Computed properties of B3N2As (P63/mmc)

This crystal was modelled from B3N2P (P63/mmc; itself made from BN by substitution) by replacing P by As.

How was it computed?
The geometry is from rVV10 (Quantum ESPRESSO, 40 Ry cutoff) under symmetry constraints. Values from LDA (VASP) follow a separate relaxation.

Computing times, on virtual CPUs of a shared Intel Xeon (Granite Rapids) server
Method | k-points | One run
rVV10 (Quantum ESPRESSO) | 10×10×1 | not given
LDA (VASP) | 10×10×1 | not given
r2SCAN (our DFT code) | 10×10×1 | 18 s on 1 CPU
HSE06 (our DFT code) | 6×6×1 | 83 s on 1 CPU
One run is the wall time to compute the 12-atom cell from scratch, at fixed geometry with those k-points, plus any analysis of its bands, orbitals and charges, which differs between methods.

A machine-learned potential finds that this structure, once disturbed, distorts and gains at least 1071 meV per atom. The geometry comes from the rVV10 functional, which tends to make lattice constants too large, by up to about 3%.

Where are the atoms?
{"space_group": "P63/mmc (No. 194)", "abc_angstrom": [2.918, 2.918, 20.439], "angles": [90, 90, 120], "sites": [["B", "4e", 0, 0, 0.0817], ["B", "2b", 0, 0, 0.25], ["N", "4f", 0.6667, 0.3333, 0.0816], ["As", "2c", 0.3333, 0.6667, 0.25]]}

What does the calculation predict?
Band gap (eV): rVV10 gives 0.03, LDA gives 0.20
Formation energy (eV/atom): rVV10 gives 0.454
Volume per atom (Å³): rVV10 gives 12.56, LDA gives 11.67

The rVV10 gap is so narrow that the bands may be crossed or inverted. The tight-binding model GFN1-xTB has no result, as it relaxes the crystal to another structure.

What is known of its stability?
At 0 K, rVV10 in our DFT code finds it unstable, with imaginary vibration at the zone centre (down to 413i cm⁻¹). In rVV10 it is unstable against its elements.